Computed properties of MoVSn2Se8 (P2/m)

The starting structure is that of SnSe2 (P-3m1), with 1/4 of the Sn replaced by Mo and 1/4 of the Sn replaced by V in one ordered arrangement.

We optimised the atoms and lattice with plane-wave rev-vdW-DF2 in VASP, keeping the symmetry.

Computing times, on virtual CPUs of a shared server
Method | k-points | One run
rev-vdW-DF2 (VASP) | 5×9×3 | 3.6 min on 4 CPUs
r2SCAN+rVV10 (VASP) | 5×9×3 | 10 min on 2 CPUs
One run is the wall time to compute the 12-atom cell from scratch, at fixed geometry with those k-points, plus any analysis of its bands, orbitals and charges, which differs between methods.

A machine-learned potential finds that this structure, once disturbed, distorts and gains at least 28 meV per atom. The density of states is a broadened average over interpolated bands, and can be 20% or more from the value at the Fermi level itself.

Property | rev-vdW-DF2
Formation energy (eV/atom) | −0.392
Volume per atom (Å³) | 23.25
Density of states within 0.4 eV of E_F (states/eV per atom) | 0.58

It has no band gap in rev-vdW-DF2, and the states at the Fermi level are mainly Se p, V d and Mo d.

The crystal is monoclinic (P2/m). Its primitive cell in POSCAR format:
MoVSn2Se8
1.0
6.8364 0 0.1451
0 3.5585 0
0.3094 0 11.4739
V Se Mo Sn
1 8 1 2
Direct
0.5 0.5 0.5
0.3575 0 0.373
0.2023 0.5 0.1371
0.3505 0 0.8683
0.2059 0.5 0.6342
0.7941 0.5 0.3658
0.6495 0 0.1317
0.7977 0.5 0.8629
0.6425 0 0.627
0.5 0.5 0
0 0 0
0 0 0.5